Relaxed structures: Ga5Al3As8

In Ga5Al3As8, one As atom in 32 (next to 1 Al and 3 Ga) was replaced by Si, Te or Bi. All runs used one cell of 64 atoms, in which the atoms and the lattice relaxed.

Ga5Al3As8 (P-4m2), relaxed in HSE06 (VASP):
{"group": "P-4m2", "cell": {"a": 8.029, "c": 5.674}, "sites": [["Al", "1d", 0, 0, 0.5], ["Al", "2g", 0, 0.5, 0.4992], ["As", "4j", 0, 0.25, 0.2507], ["As", "4k", 0.2496, 0.5, 0.7494], ["Ga", "1c", 0.5, 0.5, 0.5], ["Ga", "4h", 0.2501, 0.2501, 0]]}

Si substituting for As (next to 1 Al and 3 Ga) in Ga5Al3As8 (P-4m2), 1 in 32, relaxed in r2SCAN (our DFT code):
64
Lattice="8.0112 8.0229 0.0007 8.0112 -8.0229 0.0007 -0.001 8.0229 -11.3503" pbc="T T T"
Ga 6.005 2.006 -11.345
Ga 6.005 6.017 -11.345
Ga 6.004 10.093 -11.305
Ga 6.004 13.975 -11.305
As 6.011 4.011 -9.931
As 10.018 4.011 -9.921
As 2.001 8.023 -9.933
As 6.006 8.026 -9.945
As 10.013 8.022 -9.932
As 14.017 8.02 -9.944
Si 6.011 12.034 -9.931
As 10.011 12.034 -9.926
Al 8.003 -0.003 -8.518
Ga 4.006 4.011 -8.513
Al 8.014 4.011 -8.504
Ga 12.079 4.011 -8.545
Al 4.01 8.028 -8.522
Al 8.003 8.026 -8.518
Al 12.022 8.018 -8.521
Al 7.984 12.034 -8.512
As 8.018 -2.005 -7.091
As 4.004 2.004 -7.1
As 8.01 2.004 -7.096
As 12.007 2.012 -7.101
As 4.004 6.019 -7.1
As 8.01 6.019 -7.096
As 12.007 6.011 -7.101
As 8.018 10.027 -7.091
Ga 2.006 2.004 -5.671
Ga 6.005 2.009 -5.672
Ga 10.016 2.006 -5.674
Ga 2.006 6.019 -5.671
Ga 6.005 6.014 -5.672
Ga 10.016 6.017 -5.674
Ga 14.012 6.018 -5.684
Ga 6.001 10.028 -5.684
As 6.008 -0.001 -4.257
As 10.013 0.001 -4.254
As 2.002 4.011 -4.255
As 10.011 4.011 -4.256
As 14.019 4.011 -4.26
As 6.008 8.024 -4.257
As 10.013 8.022 -4.254
As 6.008 4.011 -4.25
Al 8.009 -4.011 -2.83
Al 4.004 0 -2.843
Al 8.011 0 -2.836
Al 12.015 0 -2.843
Ga 4.003 4.011 -2.821
Al 8.012 4.011 -2.817
Ga 12.016 4.011 -2.836
Al 8.011 8.023 -2.836
As 8.01 -6.016 -1.419
As 4.005 -2.006 -1.421
As 8.01 -2.006 -1.419
As 12.024 -1.996 -1.422
As 4.013 1.996 -1.423
As 8.001 1.997 -1.421
As 12.017 2.006 -1.421
As 8.001 6.026 -1.421
Ga 10.023 -2.014 0.001
Ga 2.012 2.014 0
Ga 10.007 2.01 -0.002
Ga 10.007 6.013 -0.002

Si substituting for As (next to 1 Al and 3 Ga) in Ga5Al3As8 (P-4m2), 1 in 32, relaxed in PBEsol (our DFT code):
64
Lattice="8.0006 8.0134 0.0008 8.0006 -8.0134 0.0008 -0.0011 8.0134 -11.3384" pbc="T T T"
Ga 5.996 2.005 -11.333
Ga 5.996 6.009 -11.333
Ga 5.996 10.083 -11.293
Ga 5.996 13.957 -11.293
As 6.001 4.007 -9.921
As 10.009 4.007 -9.91
As 1.999 8.014 -9.925
As 5.998 8.018 -9.94
As 10 8.013 -9.925
As 13.998 8.008 -9.939
Si 6.002 12.02 -9.92
As 9.999 12.02 -9.915
Al 7.991 -0.004 -8.509
Ga 4 4.007 -8.504
Al 8.003 4.007 -8.496
Ga 12.063 4.007 -8.537
Al 4.006 8.019 -8.513
Al 7.991 8.017 -8.509
Al 12.006 8.007 -8.512
Al 7.972 12.02 -8.505
As 8.008 -2.004 -7.081
As 3.999 2.003 -7.092
As 7.999 2.001 -7.086
As 11.99 2.014 -7.093
As 3.999 6.01 -7.092
As 7.999 6.012 -7.086
As 11.99 6 -7.093
As 8.008 10.017 -7.081
Ga 2.004 2.002 -5.664
Ga 5.996 2.008 -5.666
Ga 10.002 2.003 -5.667
Ga 2.004 6.011 -5.664
Ga 5.996 6.006 -5.666
Ga 10.002 6.01 -5.667
Ga 13.993 6.011 -5.679
Ga 5.992 10.016 -5.68
As 6 -0.002 -4.256
As 10 0.001 -4.252
As 2.002 4.007 -4.252
As 9.998 4.007 -4.252
As 13.999 4.007 -4.257
As 6 8.015 -4.256
As 10 8.012 -4.252
As 5.998 4.007 -4.245
Al 7.998 -4.007 -2.827
Al 3.998 -0.001 -2.84
Al 8.001 0 -2.833
Al 11.999 0.001 -2.839
Ga 3.997 4.007 -2.816
Al 8.002 4.007 -2.813
Ga 12 4.007 -2.833
Al 8.001 8.014 -2.833
As 8 -6.009 -1.413
As 4 -2.006 -1.418
As 8 -2.004 -1.413
As 12.01 -1.995 -1.419
As 4.01 1.995 -1.42
As 7.988 1.994 -1.415
As 12 2.006 -1.418
As 7.988 6.019 -1.415
Ga 10.011 -2.013 0.001
Ga 2.01 2.013 0.001
Ga 9.993 2.009 -0.001
Ga 9.993 6.005 -0.001

Si substituting for As (next to 1 Al and 3 Ga) in Ga5Al3As8 (P-4m2), 1 in 32, relaxed in HSE06 (VASP):
64
Lattice="8.0175 8.0303 0.0014 8.0175 -8.0303 0.0014 -0.002 8.0303 -11.3623" pbc="T T T"
Ga 6.01 2.007 -11.356
Ga 6.01 6.024 -11.356
Ga 6.009 10.099 -11.318
Ga 6.009 13.992 -11.318
As 6.011 8.032 -9.952
As 14.028 8.028 -9.951
As 6.017 4.015 -9.941
As 10.023 4.015 -9.932
As 2.002 8.031 -9.94
As 10.02 8.03 -9.939
Si 6.017 12.045 -9.944
As 10.015 12.045 -9.936
Ga 12.086 4.015 -8.551
Al 8.008 -0.003 -8.526
Ga 4.007 4.015 -8.521
Al 8.019 4.015 -8.514
Al 4.013 8.036 -8.528
Al 8.008 8.033 -8.526
Al 12.03 8.025 -8.527
Al 7.987 12.045 -8.522
As 8.024 -2.007 -7.101
As 4.007 2.004 -7.107
As 8.016 2.006 -7.106
As 12.016 2.012 -7.107
As 4.007 6.026 -7.107
As 8.016 6.025 -7.106
As 12.016 6.018 -7.107
As 8.024 10.037 -7.101
Ga 10.023 -2.005 -5.675
Ga 2.006 2.005 -5.676
Ga 6.01 2.01 -5.677
Ga 10.021 2.007 -5.678
Ga 6.01 6.02 -5.677
Ga 10.021 6.024 -5.678
Ga 14.025 6.025 -5.688
Ga 6.007 10.036 -5.689
As 6.012 -0.001 -4.258
As 10.021 0.001 -4.255
As 2.002 4.015 -4.26
As 6.014 4.015 -4.254
As 10.016 4.015 -4.259
As 14.032 4.015 -4.263
As 6.012 8.032 -4.258
As 10.021 8.029 -4.255
Al 8.015 -4.015 -2.834
Al 4.007 -0.001 -2.844
Al 8.017 0 -2.839
Al 12.024 0.001 -2.842
Ga 4.006 4.015 -2.823
Al 8.018 4.015 -2.82
Ga 12.025 4.015 -2.838
Al 8.017 8.03 -2.839
As 8.017 -6.022 -1.423
As 4.008 -2.006 -1.422
As 8.017 -2.008 -1.423
As 12.033 -1.995 -1.424
As 4.016 1.995 -1.425
As 8.007 1.998 -1.425
As 12.026 2.006 -1.421
As 8.007 6.032 -1.425
Ga 10.029 -2.014 0.002
Ga 2.012 2.014 0.001
Ga 10.013 2.011 0
Ga 10.013 6.02 0

Te substituting for As (next to 1 Al and 3 Ga) in Ga5Al3As8 (P-4m2), 1 in 32, relaxed in r2SCAN (our DFT code):
64
Lattice="8.0566 8.0591 -0.0009 8.0566 -8.0591 -0.0009 0.0013 8.0591 -11.3858" pbc="T T T"
Ga 2.029 6.05 -11.385
Ga 10.086 10.068 -11.386
As 6.045 4.03 -9.957
As 10.034 4.03 -9.973
As 2.015 8.058 -9.957
As 10.071 8.06 -9.958
Te 6.035 12.089 -9.967
As 10.102 12.089 -9.971
As 6.045 8.02 -9.948
As 14.102 8.098 -9.949
Al 8.064 0.006 -8.535
Ga 4.045 4.03 -8.534
Al 8.041 4.03 -8.526
Al 4.023 8.053 -8.544
Al 8.064 8.053 -8.535
Al 12.08 8.065 -8.545
Ga 11.892 4.03 -8.397
Al 8.219 12.089 -8.42
As 8.066 -1.992 -7.095
As 4.033 2.014 -7.122
As 8.054 2.015 -7.119
As 12.076 1.985 -7.089
As 4.033 6.045 -7.122
As 8.054 6.044 -7.119
As 12.076 6.074 -7.089
As 8.066 10.051 -7.095
Ga 6.044 -2.024 -5.675
Ga 2.035 2.015 -5.685
Ga 6.041 2.01 -5.697
Ga 10.053 2.013 -5.68
Ga 14.101 2.024 -5.676
Ga 2.035 6.044 -5.685
Ga 6.041 6.05 -5.697
Ga 10.053 6.046 -5.68
As 6.044 -0.001 -4.268
As 10.072 -0.002 -4.269
As 2.016 4.03 -4.267
As 6.045 4.03 -4.276
As 10.068 4.03 -4.265
As 14.102 4.03 -4.252
As 6.044 8.06 -4.268
As 10.072 8.062 -4.269
Al 4.026 -0.017 -2.865
Al 8.062 -0.019 -2.86
Al 12.083 0.017 -2.866
Ga 4.035 4.03 -2.864
Al 8.052 4.03 -2.856
Al 8.062 8.078 -2.86
Al 8.067 -4.03 -2.837
Ga 12.077 4.03 -2.842
As 12.056 -2.004 -1.458
As 3.999 2.004 -1.457
As 8.09 2.003 -1.457
As 8.09 6.056 -1.457
As 8.057 -6.042 -1.426
As 4.031 -2.016 -1.429
As 8.057 -2.017 -1.426
As 12.087 2.016 -1.429
Ga 14.101 -1.819 -0.142
Ga 6.045 1.819 -0.141
Ga 6.041 -6.022 -0.008
Ga 6.041 -2.037 -0.008
Ga 10.065 -2.006 0
Ga 2.008 2.006 0

Te substituting for As (next to 1 Al and 3 Ga) in Ga5Al3As8 (P-4m2), 1 in 32, relaxed in PBEsol (our DFT code):
64
Lattice="8.0454 8.0475 -0.0011 8.0454 -8.0475 -0.0011 0.0016 8.0475 -11.3727" pbc="T T T"
Ga 2.027 6.041 -11.371
Ga 10.073 10.054 -11.372
As 10.023 4.024 -9.964
Te 6.027 12.071 -9.957
As 10.091 12.071 -9.962
As 6.037 4.024 -9.947
As 2.012 8.047 -9.948
As 6.036 8.008 -9.938
As 10.057 8.048 -9.949
As 14.082 8.087 -9.939
Al 8.053 0.006 -8.525
Ga 4.039 4.024 -8.525
Al 8.032 4.024 -8.517
Al 4.017 8.041 -8.533
Al 8.053 8.042 -8.525
Al 12.062 8.054 -8.535
Ga 11.88 4.024 -8.39
Al 8.209 12.071 -8.41
As 8.052 -1.988 -7.082
As 4.027 2.014 -7.113
As 8.043 2.013 -7.108
As 12.06 1.983 -7.079
As 4.027 6.034 -7.113
As 8.043 6.035 -7.108
As 12.06 6.064 -7.079
As 8.052 10.036 -7.082
Ga 6.034 -2.022 -5.667
Ga 2.032 2.013 -5.68
Ga 6.032 2.007 -5.691
Ga 10.04 2.011 -5.674
Ga 14.08 2.022 -5.668
Ga 2.032 6.034 -5.68
Ga 6.032 6.041 -5.691
Ga 10.04 6.036 -5.674
As 6.036 0 -4.266
As 10.059 -0.003 -4.268
As 2.013 4.024 -4.264
As 6.034 4.024 -4.274
As 10.056 4.024 -4.262
As 6.036 8.048 -4.266
As 10.059 8.05 -4.268
As 14.079 4.024 -4.245
Al 4.022 -0.017 -2.86
Al 8.052 -0.019 -2.857
Al 12.067 0.017 -2.862
Ga 4.028 4.024 -2.862
Al 8.039 4.024 -2.855
Al 8.052 8.067 -2.857
Al 8.056 -4.024 -2.833
Ga 12.059 4.024 -2.838
As 12.037 -2.005 -1.457
As 3.992 2.005 -1.456
As 8.081 2.002 -1.454
As 8.081 6.046 -1.454
As 8.045 -6.033 -1.421
As 4.026 -2.014 -1.426
As 8.045 -2.014 -1.421
As 12.071 2.014 -1.427
Ga 14.082 -1.82 -0.142
Ga 6.036 1.82 -0.141
Ga 6.033 -6.014 -0.008
Ga 6.033 -2.034 -0.008
Ga 10.051 -2.003 0
Ga 2.006 2.003 0.001

Te substituting for As (next to 1 Al and 3 Ga) in Ga5Al3As8 (P-4m2), 1 in 32, relaxed in HSE06 (VASP):
64
Lattice="8.0612 8.0665 -0.0005 8.0612 -8.0665 -0.0005 0.0007 8.0665 -11.4009" pbc="T T T"
As 6.05 4.033 -9.97
As 10.039 4.033 -9.987
As 6.048 8.028 -9.958
As 2.015 8.066 -9.968
As 10.076 8.067 -9.969
As 14.109 8.105 -9.958
Te 6.041 12.1 -9.979
As 10.105 12.1 -9.984
Al 4.025 8.06 -8.553
Al 12.086 8.073 -8.553
Al 8.068 0.006 -8.546
Ga 4.045 4.033 -8.544
Al 8.048 4.033 -8.538
Al 8.068 8.06 -8.546
Ga 11.898 4.033 -8.407
Al 8.226 12.1 -8.431
As 8.069 -1.994 -7.106
As 4.034 2.014 -7.131
As 8.059 2.017 -7.131
As 12.083 1.985 -7.098
As 8.059 6.05 -7.131
As 4.034 6.052 -7.131
As 12.083 6.081 -7.098
As 8.069 10.06 -7.106
Ga 6.048 -2.023 -5.683
Ga 2.033 2.016 -5.692
Ga 6.046 2.009 -5.705
Ga 10.058 2.014 -5.687
Ga 14.109 2.023 -5.683
Ga 2.033 6.05 -5.692
Ga 6.046 6.057 -5.705
Ga 10.058 6.053 -5.687
As 6.047 -0.001 -4.271
As 10.077 -0.002 -4.27
As 2.014 4.033 -4.273
As 6.05 4.033 -4.283
As 10.072 4.033 -4.272
As 14.111 4.033 -4.257
As 6.047 8.067 -4.271
As 10.077 8.069 -4.27
Al 4.03 -0.017 -2.865
Al 8.064 -0.018 -2.862
Al 12.092 0.017 -2.865
Ga 4.036 4.033 -2.868
Al 8.056 4.033 -2.862
Al 8.064 8.085 -2.862
Al 8.071 -4.033 -2.842
Ga 12.083 4.033 -2.845
As 12.063 -2.005 -1.459
As 4.002 2.005 -1.459
As 8.094 2.006 -1.461
As 8.094 6.061 -1.461
As 8.061 -6.048 -1.43
As 4.033 -2.016 -1.43
As 8.061 -2.019 -1.43
As 12.095 2.016 -1.43
Ga 14.11 -1.819 -0.142
Ga 6.049 1.819 -0.141
Ga 6.046 -6.03 -0.007
Ga 2.028 -2.01 0.001
Ga 6.046 -2.037 -0.007
Ga 10.069 -2.007 -0.001
Ga 2.008 2.007 0
Ga 10.089 2.01 0

Bi substituting for As (next to 1 Al and 3 Ga) in Ga5Al3As8 (P-4m2), 1 in 32, relaxed in r2SCAN (our DFT code):
64
Lattice="8.0515 8.0516 0.0003 8.0515 -8.0516 0.0003 -0.0004 8.0516 -11.3775" pbc="T T T"
Ga 6.036 2.04 -11.375
Ga 6.036 6.011 -11.375
As 10.014 4.026 -9.955
As 6.038 8.008 -9.957
As 2.012 8.052 -9.954
As 10.064 8.051 -9.954
As 14.089 8.095 -9.956
As 10.11 12.077 -9.955
As 6.043 4.026 -9.95
Bi 6.049 12.077 -9.945
Al 8.053 0.003 -8.535
Ga 4.052 4.026 -8.534
Al 8.029 4.026 -8.524
Al 8.053 8.049 -8.535
Al 4.023 8.05 -8.54
Al 12.074 8.053 -8.54
Ga 11.93 4.026 -8.433
Al 8.215 12.077 -8.409
As 8.077 -1.985 -7.074
As 4.031 2.011 -7.116
As 8.046 2.013 -7.112
As 12.048 1.989 -7.081
As 4.031 6.04 -7.116
As 8.046 6.039 -7.112
As 12.048 6.062 -7.081
As 8.077 10.037 -7.074
Ga 2.038 2.002 -5.67
Ga 6.036 2.01 -5.688
Ga 10.045 2.003 -5.671
Ga 14.084 2.021 -5.685
Ga 2.038 6.049 -5.67
Ga 6.036 6.042 -5.688
Ga 10.045 6.048 -5.671
Ga 14.084 6.031 -5.685
As 6.038 -0.005 -4.266
As 10.064 0.001 -4.26
As 2.016 4.026 -4.263
As 6.04 4.026 -4.268
As 10.056 4.026 -4.263
As 14.091 4.026 -4.258
As 6.038 8.057 -4.266
As 10.064 8.051 -4.26
Al 4.017 -0.022 -2.865
Al 8.059 -0.022 -2.859
Al 12.068 0.022 -2.864
Al 8.059 8.074 -2.859
Al 8.056 -4.026 -2.84
Ga 4.03 4.026 -2.849
Al 8.046 4.026 -2.843
Ga 12.07 4.026 -2.845
As 12.051 -1.986 -1.463
As 4 1.986 -1.463
As 8.075 1.988 -1.461
As 8.075 6.064 -1.461
As 8.048 -6.033 -1.423
As 4.028 -2.017 -1.424
As 8.048 -2.019 -1.423
As 12.079 2.017 -1.424
Ga 14.086 -1.873 -0.105
Ga 6.035 1.873 -0.105
Ga 2.016 -2.01 -0.001
Ga 10.064 -2.012 -0.001
Ga 2.012 2.012 -0.001
Ga 10.067 2.01 -0.001

Bi substituting for As (next to 1 Al and 3 Ga) in Ga5Al3As8 (P-4m2), 1 in 32, relaxed in PBEsol (our DFT code):
64
Lattice="8.042 8.0424 0.0002 8.042 -8.0424 0.0002 -0.0003 8.0424 -11.3641" pbc="T T T"
Ga 6.028 2.039 -11.361
Ga 6.028 6.003 -11.361
As 6.036 4.021 -9.938
As 10.004 4.021 -9.945
As 2.01 8.043 -9.946
As 6.03 7.999 -9.948
As 10.052 8.042 -9.946
As 14.072 8.085 -9.948
Bi 6.042 12.064 -9.932
As 10.1 12.064 -9.945
Al 8.043 0.001 -8.526
Ga 4.047 4.021 -8.525
Al 8.021 4.021 -8.514
Al 4.018 8.042 -8.53
Al 8.043 8.041 -8.526
Al 12.06 8.042 -8.53
Ga 11.915 4.021 -8.422
Al 8.209 12.064 -8.396
As 8.067 -1.982 -7.062
As 4.026 2.011 -7.108
As 8.037 2.01 -7.102
As 12.034 1.988 -7.071
As 4.026 6.031 -7.108
As 8.037 6.032 -7.102
As 12.034 6.054 -7.071
As 8.067 10.024 -7.062
Ga 2.037 2 -5.663
Ga 6.028 2.008 -5.683
Ga 10.032 2.001 -5.664
Ga 14.067 2.02 -5.678
Ga 2.037 6.042 -5.663
Ga 6.028 6.035 -5.683
Ga 10.032 6.041 -5.664
Ga 14.067 6.022 -5.678
As 6.03 -0.005 -4.264
As 10.053 0.001 -4.257
As 2.016 4.021 -4.26
As 6.031 4.021 -4.265
As 10.046 4.021 -4.259
As 14.072 4.021 -4.252
As 6.03 8.048 -4.264
As 10.053 8.042 -4.257
Al 4.013 -0.024 -2.86
Al 8.049 -0.024 -2.856
Al 12.055 0.024 -2.86
Al 8.049 8.067 -2.856
Al 8.048 -4.021 -2.837
Ga 4.026 4.021 -2.847
Al 8.036 4.021 -2.84
Ga 12.055 4.021 -2.841
As 12.036 -1.986 -1.461
As 3.994 1.986 -1.462
As 8.067 1.985 -1.458
As 8.067 6.057 -1.458
As 8.039 -6.025 -1.417
As 4.023 -2.017 -1.42
As 8.039 -2.017 -1.417
As 12.065 2.017 -1.42
Ga 14.069 -1.87 -0.108
Ga 6.027 1.87 -0.108
Ga 2.013 -2.008 -0.001
Ga 10.053 -2.01 -0.001
Ga 2.011 2.01 -0.001
Ga 10.055 2.008 -0.001

Bi substituting for As (next to 1 Al and 3 Ga) in Ga5Al3As8 (P-4m2), 1 in 32, relaxed in HSE06 (VASP):
64
Lattice="8.0566 8.0574 0.0004 8.0566 -8.0574 0.0004 -0.0005 8.0574 -11.3865" pbc="T T T"
Ga 6.041 2.04 -11.385
Ga 6.041 6.017 -11.385
As 6.048 4.029 -9.958
As 10.02 4.029 -9.962
As 6.042 8.015 -9.962
As 2.013 8.058 -9.96
As 10.07 8.057 -9.959
As 14.098 8.1 -9.961
Bi 6.052 12.086 -9.955
As 10.113 12.086 -9.962
Al 8.059 0.002 -8.542
Ga 4.053 4.029 -8.54
Al 8.034 4.029 -8.532
Al 4.025 8.057 -8.545
Al 8.059 8.055 -8.542
Al 12.082 8.058 -8.545
Ga 11.939 4.029 -8.44
Al 8.215 12.086 -8.421
As 8.082 -1.988 -7.084
As 4.033 2.011 -7.121
As 8.052 2.014 -7.12
As 12.057 1.989 -7.086
As 4.033 6.046 -7.121
As 8.052 6.044 -7.12
As 12.057 6.068 -7.086
As 8.082 10.045 -7.084
Ga 2.037 2.003 -5.675
Ga 6.041 2.01 -5.693
Ga 10.05 2.004 -5.676
Ga 14.095 2.022 -5.69
Ga 6.041 6.047 -5.693
Ga 14.095 6.036 -5.69
Ga 2.037 6.054 -5.675
Ga 10.05 6.053 -5.676
As 6.042 -0.006 -4.267
As 10.07 0.001 -4.262
As 2.016 4.029 -4.267
As 6.046 4.029 -4.271
As 10.061 4.029 -4.266
As 14.101 4.029 -4.261
As 6.042 8.063 -4.267
As 10.07 8.057 -4.262
Al 4.019 -0.022 -2.865
Al 8.064 -0.022 -2.861
Al 12.076 0.022 -2.865
Ga 4.033 4.029 -2.851
Al 8.064 8.08 -2.861
Al 8.062 -4.029 -2.844
Al 8.051 4.029 -2.847
Ga 12.078 4.029 -2.847
As 12.059 -1.986 -1.463
As 4.003 1.986 -1.463
As 8.08 1.989 -1.464
As 8.08 6.068 -1.464
As 8.054 -6.037 -1.426
As 4.03 -2.017 -1.425
As 8.054 -2.02 -1.426
As 12.087 2.017 -1.424
Ga 14.097 -1.874 -0.104
Ga 6.04 1.874 -0.105
Ga 2.016 -2.011 -0.001
Ga 10.07 -2.012 0
Ga 2.013 2.012 -0.001
Ga 10.072 2.011 0
